Relaxed structures: KCdN3O6

In KCdN3O6, every Cd atom was replaced by Zn or Hg. Each began in the structure of KCdN3O6, and the atoms and the lattice relaxed within its symmetry.

KCdN3O6 (R3), relaxed in PBEsol (VASP):
{"group": "R3", "cell": {"a": 7.6, "c": 9.048}, "sites": [["Cd", "3a", 0, 0, 0.4706], ["K", "3a", 0, 0, 0.9922], ["N", "9b", 0.1681, 0.3888, 0.3129], ["O", "9b", 0.1007, 0.4332, 0.9518], ["O", "9b", 0.1144, 0.7366, 0.4219]]}

KCdN3O6 (R3), relaxed in BEEF-vdW (VASP):
{"group": "R3", "cell": {"a": 7.812, "c": 9.331}, "sites": [["Cd", "3a", 0, 0, 0.469], ["K", "3a", 0, 0, 0.9979], ["N", "9b", 0.1703, 0.3873, 0.3131], ["O", "9b", 0.0044, 0.2352, 0.2861], ["O", "9b", 0.1131, 0.7374, 0.4195]]}

KCdN3O6 (R3), relaxed in CAM-B3LYP (VASP):
{"group": "R3", "cell": {"a": 7.647, "c": 9.098}, "sites": [["Cd", "3a", 0, 0, 0.4686], ["K", "3a", 0, 0, 0.9919], ["N", "9b", 0.1688, 0.3875, 0.3128], ["O", "9b", 0.0026, 0.2332, 0.287], ["O", "9b", 0.1164, 0.7383, 0.421]]}

KCdN3O6 (R3), relaxed in vdW-DF-cx (SIESTA):
{"group": "R3", "cell": {"a": 7.599, "c": 9.035}, "sites": [["Cd", "3a", 0, 0, 0.4687], ["K", "3a", 0, 0, 0.9986], ["N", "9b", 0.1671, 0.3904, 0.3127], ["O", "9b", 0.1019, 0.4304, 0.95], ["O", "9b", 0.1115, 0.7365, 0.4225]]}

KZnN3O6 (R3), relaxed in BEEF-vdW (VASP):
{"group": "R3", "cell": {"a": 7.571, "c": 8.843}, "sites": [["K", "3a", 0, 0, 0.0087], ["N", "9b", 0.1975, 0.3993, 0.3069], ["O", "9b", 0.0249, 0.2347, 0.298], ["O", "9b", 0.0969, 0.6882, 0.4116], ["Zn", "3a", 0, 0, 0.4647]]}

KZnN3O6 (R3), relaxed in CAM-B3LYP (VASP):
{"group": "R3", "cell": {"a": 7.432, "c": 8.571}, "sites": [["K", "3a", 0, 0, 0.0106], ["N", "9b", 0.1975, 0.7957, 0.3056], ["O", "9b", 0.0325, 0.2351, 0.2994], ["O", "9b", 0.0948, 0.6787, 0.4116], ["Zn", "3a", 0, 0, 0.4625]]}

KHgN3O6 (R3), relaxed in BEEF-vdW (VASP):
{"group": "R3", "cell": {"a": 7.984, "c": 9.548}, "sites": [["Hg", "3a", 0, 0, 0.4677], ["K", "3a", 0, 0, 0.9913], ["N", "9b", 0.1664, 0.3888, 0.3162], ["O", "9b", 0.0043, 0.2429, 0.2874], ["O", "9b", 0.1173, 0.7415, 0.4177]]}

KHgN3O6 (R3), relaxed in r2SCAN (VASP):
{"group": "R3", "cell": {"a": 7.751, "c": 9.188}, "sites": [["Hg", "3a", 0, 0, 0.4674], ["K", "3a", 0, 0, 0.9894], ["N", "9b", 0.1645, 0.3915, 0.3159], ["O", "9b", 0.0001, 0.2401, 0.2852], ["O", "9b", 0.1193, 0.741, 0.4209]]}

KHgN3O6 (R3), relaxed in CAM-B3LYP (VASP):
{"group": "R3", "cell": {"a": 7.72, "c": 9.403}, "sites": [["Hg", "3a", 0, 0, 0.4699], ["K", "3a", 0, 0, 0.9772], ["N", "9b", 0.1658, 0.3888, 0.3155], ["O", "9b", 0.0945, 0.4272, 0.9584], ["O", "9b", 0.1186, 0.7394, 0.418]]}

KHgN3O6 (R3), relaxed in vdW-DF-cx (SIESTA):
{"group": "R3", "cell": {"a": 7.717, "c": 9.203}, "sites": [["Hg", "3a", 0, 0, 0.4671], ["K", "3a", 0, 0, 0.9905], ["N", "9b", 0.1636, 0.3924, 0.316], ["O", "9b", 0.0956, 0.4238, 0.951], ["O", "9b", 0.1145, 0.74, 0.4213]]}

KZnN3O6 (R3), held on the lattice of KCdN3O6, relaxed in PBEsol (VASP):
{"group": "R3", "cell": {"a": 7.6, "c": 9.048}, "sites": [["K", "3a", 0, 0, 0.0188], ["N", "9b", 0.1882, 0.7862, 0.3048], ["O", "9b", 0.0029, 0.7556, 0.7363], ["O", "9b", 0.0436, 0.2362, 0.3046], ["Zn", "3a", 0, 0, 0.4669]]}

KZnN3O6 (R3), held on the lattice of KCdN3O6, relaxed in BEEF-vdW (VASP):
{"group": "R3", "cell": {"a": 7.812, "c": 9.331}, "sites": [["K", "3a", 0, 0, 0.0088], ["N", "9b", 0.1927, 0.7957, 0.3083], ["O", "9b", 0.0363, 0.2356, 0.3053], ["O", "9b", 0.0915, 0.6799, 0.4052], ["Zn", "3a", 0, 0, 0.4575]]}

KZnN3O6 (R3), held on the lattice of KCdN3O6, relaxed in CAM-B3LYP (VASP):
{"group": "R3", "cell": {"a": 7.636, "c": 9.092}, "sites": [["K", "3a", 0, 0, 0.0198], ["N", "9b", 0.1836, 0.7839, 0.3053], ["O", "9b", 0.0066, 0.7542, 0.7328], ["O", "9b", 0.0481, 0.2367, 0.3093], ["Zn", "3a", 0, 0, 0.4607]]}
